Computed properties of RuWCN (Pmn21)

This crystal was derived from NbWCN (Cm; itself made from WN by substitution) by rearranging the C and N atoms into a pattern of space group Pmn21, then replacing Nb by Ru.

LDA: plane-wave DFT, gave the structure
PET-MAD-S 1.6: machine-learned potential, relaxed for itself

Computing times, on virtual CPUs of a shared Intel Xeon (Granite Rapids) server
Method | k-points | One run
LDA | 14×7×8 | 1.9 min on 1 CPU
r2SCAN | 14×7×8 | 3.2 min on 2 CPUs
PET-MAD-S 1.6 | n/a | under 1 s on 1 CPU
One run is the wall time to compute the 8-atom cell from scratch, at fixed geometry with those k-points, plus any analysis of its bands, orbitals and charges, which differs between methods.

The density of states is a broadened average over interpolated bands, and can be 20% or more from the value at the Fermi level itself. The formation energy's elemental references include diamond-cubic C.

The crystal is orthorhombic (Pmn21). Its primitive cell in extended XYZ format, in Å:
8
Lattice="0 -2.869 0 4.3056 0 3.692 -3.1735 0 3.7009" pbc="T T T"
C 0.134 0 4.262
C 1.66 -1.434 2.36
N -0.483 -1.434 0.859
N 1.944 0 6.151
Ru -0.064 0 6.297
Ru -0.321 -1.434 2.866
W -2.146 0 4.543
W 1.73 -1.434 4.656

Property | Method and value
Formation energy (eV/atom) | LDA gives −0.077, PET-MAD-S 1.6 gives 0.058
Volume per atom (Å³) | LDA gives 9.92, PET-MAD-S 1.6 gives 10.37
Bulk modulus (GPa) | PET-MAD-S 1.6 gives 273
Density of states at E_F (states/eV per atom) | LDA gives 0.40

It has no band gap in LDA, and the states at the Fermi level are mainly Ru d and W d.

At 0 K, PET-MAD-S 1.6 finds no imaginary vibration in a supercell of 32 atoms.